Relaxed structures: FePt3Ni2

The Fe and Ni atoms of FePt3Ni2 were arranged in different patterns on the sites that they share. All patterns used one cell of 12 atoms with 6 of these sites, and the atoms and the lattice relaxed.

FePt3Ni2 (P-1), C2/m order, spin-polarized, relaxed in r2SCAN:
{"group": "P-1", "cell": {"a": 2.696, "b": 5.318, "c": 5.958, "alpha": 103.35, "beta": 103.05, "gamma": 90.05}, "sites": [["Fe", "1a", 0, 0, 0], ["Ni", "2i", 0.333, 0.1709, 0.6663], ["Pt", "1c", 0, 0.5, 0], ["Pt", "2i", 0.3342, 0.6898, 0.6681]]}

FePt3Ni2 (P-1), C2/m order, spin-polarized, relaxed in PBEsol:
{"group": "P-1", "cell": {"a": 2.675, "b": 5.29, "c": 5.884, "alpha": 103.1, "beta": 103.11, "gamma": 90.02}, "sites": [["Fe", "1a", 0, 0, 0], ["Ni", "2i", 0.3345, 0.1674, 0.6694], ["Pt", "1c", 0, 0.5, 0], ["Pt", "2i", 0.3336, 0.6884, 0.6668]]}

FePt3Ni2 (P-1), P-1 order, spin-polarized, relaxed in PBEsol:
{"group": "P-1", "cell": {"a": 5.354, "b": 5.898, "c": 5.9, "alpha": 71.87, "beta": 77.08, "gamma": 63.53}, "sites": [["Fe", "2i", 0.1727, 0.8357, 0.6672], ["Ni", "2i", 0.2515, 0.0008, 0.9987], ["Ni", "2i", 0.3283, 0.1657, 0.3343], ["Pt", "1c", 0, 0.5, 0], ["Pt", "1e", 0.5, 0.5, 0], ["Pt", "2i", 0.0738, 0.69, 0.3347], ["Pt", "2i", 0.425, 0.3129, 0.6648]]}

FePt3Ni2 (P1), P1 order, spin-polarized, relaxed in PBEsol:
12
Lattice="-0.0008 -5.3523 0.0094 5.7451 1.3389 -0.0364 -1.2397 2.667 5.135" pbc="T T T"
Fe 5.698 1.304 -0.016
Ni 3.615 -2.677 0.82
Ni 3.639 0.012 0.836
Pt 1.525 -4.022 1.569
Pt 1.529 -1.351 1.597
Pt -0.604 -2.678 2.609
Pt -0.603 0.005 2.568
Pt 2.974 -0.005 3.498
Pt 2.976 2.66 3.505
Fe 0.904 -1.312 4.276
Ni 0.879 1.346 4.281
Ni 4.496 1.316 5.101

FePt3Ni2 (P1), Cm order, spin-polarized, relaxed in r2SCAN:
12
Lattice="0.0007 -5.402 -0.0023 5.8148 1.3497 -0.0442 -1.2652 2.7034 5.1701" pbc="T T T"
Ni 3.648 -2.701 0.856
Ni 3.648 0 0.857
Pt 1.552 -4.051 1.557
Pt 1.552 -1.35 1.559
Pt -0.607 -2.7 2.592
Pt -0.607 0.001 2.593
Pt 3.009 0.001 3.534
Pt 3.009 2.702 3.535
Fe 0.891 -1.35 4.296
Fe 0.891 1.351 4.297
Ni 4.526 -1.349 5.116
Ni 4.526 1.352 5.118

FePt3Ni2 (P1), Cm order, spin-polarized, relaxed in PBEsol:
12
Lattice="0.0007 -5.3537 -0.0005 5.7429 1.3377 -0.0457 -1.2506 2.6774 5.1399" pbc="T T T"
Ni 3.6 -2.677 0.815
Ni 3.599 0 0.815
Pt 1.537 -4.015 1.586
Pt 1.536 -1.338 1.586
Pt -0.606 -2.677 2.565
Pt -0.606 0 2.566
Pt 2.968 -0.001 3.502
Pt 2.967 2.676 3.502
Fe 0.861 -1.338 4.293
Fe 0.861 1.339 4.293
Ni -1.247 -2.676 5.135
Ni -1.248 0.001 5.135
